Relaxed structures: Y2Ni4GaGe3

In Y2Ni4GaGe3, a fraction x of the Ga atoms was replaced by Al. Every composition used one cell of 20 atoms with 2 of these sites, and the atoms and the lattice relaxed.

Y2Ni4GaGe3 (P-4m2), relaxed in r2SCAN:
{"group": "P-4m2", "cell": {"a": 4.026, "c": 9.718}, "sites": [["Ga", "1c", 0.5, 0.5, 0.5], ["Ge", "1d", 0, 0, 0.5], ["Ge", "2g", 0, 0.5, 0.1293], ["Ni", "1a", 0, 0, 0], ["Ni", "1b", 0.5, 0.5, 0], ["Ni", "2g", 0, 0.5, 0.3686], ["Y", "2g", 0, 0.5, 0.7511]]}

Y2Ni4GaGe3 (P-4m2), relaxed in PBEsol:
{"group": "P-4m2", "cell": {"a": 4.001, "c": 9.673}, "sites": [["Ga", "1c", 0.5, 0.5, 0.5], ["Ge", "1d", 0, 0, 0.5], ["Ge", "2g", 0, 0.5, 0.1296], ["Ni", "1a", 0, 0, 0], ["Ni", "1b", 0.5, 0.5, 0], ["Ni", "2g", 0, 0.5, 0.3681], ["Y", "2g", 0, 0.5, 0.7514]]}

Y2Ni4GaGe3 (P-4m2), relaxed in r2SCAN+rVV10:
{"group": "P-4m2", "cell": {"a": 4.011, "c": 9.694}, "sites": [["Ga", "1c", 0.5, 0.5, 0.5], ["Ge", "1d", 0, 0, 0.5], ["Ge", "2g", 0, 0.5, 0.1295], ["Ni", "1a", 0, 0, 0], ["Ni", "1b", 0.5, 0.5, 0], ["Ni", "2g", 0, 0.5, 0.3684], ["Y", "2g", 0, 0.5, 0.751]]}

Y2Ni4GaGe3 (P-4m2), relaxed in HSE06:
{"group": "P-4m2", "cell": {"a": 4.066, "c": 9.541}, "sites": [["Ga", "1c", 0.5, 0.5, 0.5], ["Ge", "1d", 0, 0, 0.5], ["Ge", "2g", 0, 0.5, 0.1257], ["Ni", "1a", 0, 0, 0], ["Ni", "1b", 0.5, 0.5, 0], ["Ni", "2g", 0, 0.5, 0.37], ["Y", "2g", 0, 0.5, 0.7538]]}

Y4Ni8AlGaGe6 (I-42m), relaxed in PBEsol:
{"group": "I-42m", "cell": {"a": 5.644, "c": 19.447}, "sites": [["Al", "2a", 0, 0, 0], ["Ga", "2b", 0, 0, 0.5], ["Ge", "4c", 0, 0.5, 0], ["Ge", "8i", 0.249, 0.249, 0.8149], ["Ni", "4d", 0, 0.5, 0.25], ["Ni", "4e", 0, 0, 0.2505], ["Ni", "8i", 0.2499, 0.2499, 0.9336], ["Y", "8i", 0.2491, 0.2491, 0.6262]]}

Y4Ni8AlGaGe6 (I-42m), relaxed in r2SCAN+rVV10:
{"group": "I-42m", "cell": {"a": 5.657, "c": 19.497}, "sites": [["Al", "2a", 0, 0, 0], ["Ga", "2b", 0, 0, 0.5], ["Ge", "4c", 0, 0.5, 0], ["Ge", "8i", 0.2492, 0.2492, 0.8148], ["Ni", "4d", 0, 0.5, 0.25], ["Ni", "4e", 0, 0, 0.2504], ["Ni", "8i", 0.2499, 0.2499, 0.9337], ["Y", "8i", 0.2493, 0.2493, 0.6259]]}

Y4Ni8AlGaGe6 (I-42m), relaxed in HSE06:
{"group": "I-42m", "cell": {"a": 5.73, "c": 19.204}, "sites": [["Al", "2a", 0, 0, 0], ["Ga", "2b", 0, 0, 0.5], ["Ge", "4c", 0, 0.5, 0], ["Ge", "8i", 0.2488, 0.2488, 0.813], ["Ni", "4d", 0, 0.5, 0.25], ["Ni", "4e", 0, 0, 0.2507], ["Ni", "8i", 0.249, 0.249, 0.9345], ["Y", "8i", 0.2492, 0.2492, 0.6272]]}

Y2Ni4AlGe3 (P-4m2), relaxed in PBEsol:
{"group": "P-4m2", "cell": {"a": 3.98, "c": 9.778}, "sites": [["Al", "1c", 0.5, 0.5, 0.5], ["Ge", "1d", 0, 0, 0.5], ["Ge", "2g", 0, 0.5, 0.1297], ["Ni", "1a", 0, 0, 0], ["Ni", "1b", 0.5, 0.5, 0], ["Ni", "2g", 0, 0.5, 0.366], ["Y", "2g", 0, 0.5, 0.7534]]}

Y2Ni4AlGe3 (P-4m2), relaxed in r2SCAN+rVV10:
{"group": "P-4m2", "cell": {"a": 3.989, "c": 9.807}, "sites": [["Al", "1c", 0.5, 0.5, 0.5], ["Ge", "1d", 0, 0, 0.5], ["Ge", "2g", 0, 0.5, 0.1295], ["Ni", "1a", 0, 0, 0], ["Ni", "1b", 0.5, 0.5, 0], ["Ni", "2g", 0, 0.5, 0.3661], ["Y", "2g", 0, 0.5, 0.7527]]}

Y2Ni4AlGe3 (P-4m2), relaxed in HSE06:
{"group": "P-4m2", "cell": {"a": 4.036, "c": 9.668}, "sites": [["Al", "1c", 0.5, 0.5, 0.5], ["Ge", "1d", 0, 0, 0.5], ["Ge", "2g", 0, 0.5, 0.1263], ["Ni", "1a", 0, 0, 0], ["Ni", "1b", 0.5, 0.5, 0], ["Ni", "2g", 0, 0.5, 0.368], ["Y", "2g", 0, 0.5, 0.7549]]}
